Computed properties of NiAgAl2 (Fm-3m)

This crystal was built from CoAgAl2 (Fm-3m; itself made from IrCoAl2 by substitution) by replacing Co by Ni.

Method
The geometry is from r2SCAN (VASP, 450 eV cutoff) under symmetry constraints. Values from PBEsol (VASP), the machine-learned potential MACE-MPA-0 and LAK (VASP) follow a separate relaxation.

Computing times, on virtual CPUs of a shared Intel Xeon server
Method | k-points | One run
r2SCAN (VASP) | 11×11×11 | 1.7 min on 1 CPU
PBEsol (VASP) | 11×11×11 | 22 s on 1 CPU
LAK (VASP) | 11×11×11 | 3.1 min on 1 CPU
MACE-MPA-0 | n/a | under 1 s on 1 CPU
One run is the wall time to compute the 4-atom cell from scratch, at fixed geometry with those k-points, plus any analysis of its bands, orbitals and charges, which differs between methods.

The properties listed below are for a state with no moment on Ni. The Fermi velocity is from interpolated bands, which at times puts it 10 to 20% too low. The density of states is a broadened average over interpolated bands, and can be 20% or more from the value at the Fermi level itself.

Structure
data_NiAgAl2
_symmetry_space_group_name_H-M 'Fm-3m'
_symmetry_Int_Tables_number 225
_cell_length_a 6.044
_cell_length_b 6.044
_cell_length_c 6.044
_cell_angle_alpha 90
_cell_angle_beta 90
_cell_angle_gamma 90
loop_
_atom_site_label
_atom_site_fract_x
_atom_site_fract_y
_atom_site_fract_z
Al1 0.25 0.25 0.25
Ni1 0 0 0
Ag1 0 0 0.5

Properties
Property | r2SCAN | PBEsol | MACE-MPA-0 | LAK
Formation energy (eV/atom) | −0.263 | −0.299 | −0.235 | −0.132
Volume per atom (Å³) | 13.80 | 13.73 | 14.39 | 14.37
Bulk modulus (GPa) | n/a | 142 | n/a | n/a
Density of states at E_F (states/eV per atom) | 0.22 | 0.23 | n/a | 0.23
Shear modulus (GPa) | n/a | 43 | n/a | n/a
Debye temperature from elasticity (K) | n/a | 355 | n/a | n/a
Highest phonon at Γ (cm⁻¹) | 282 | 280 | 263 | n/a
Mean Fermi velocity (10⁵ m/s) | 11.1 | 10.7 | n/a | 10.8

It has no band gap in r2SCAN. The force field EAM disagrees on the volume per atom, giving 15.90 Å³.

Stability
At 0 K, r2SCAN finds no imaginary vibration at the zone centre, though MACE-MPA-0 finds almost no stiffness against one strain.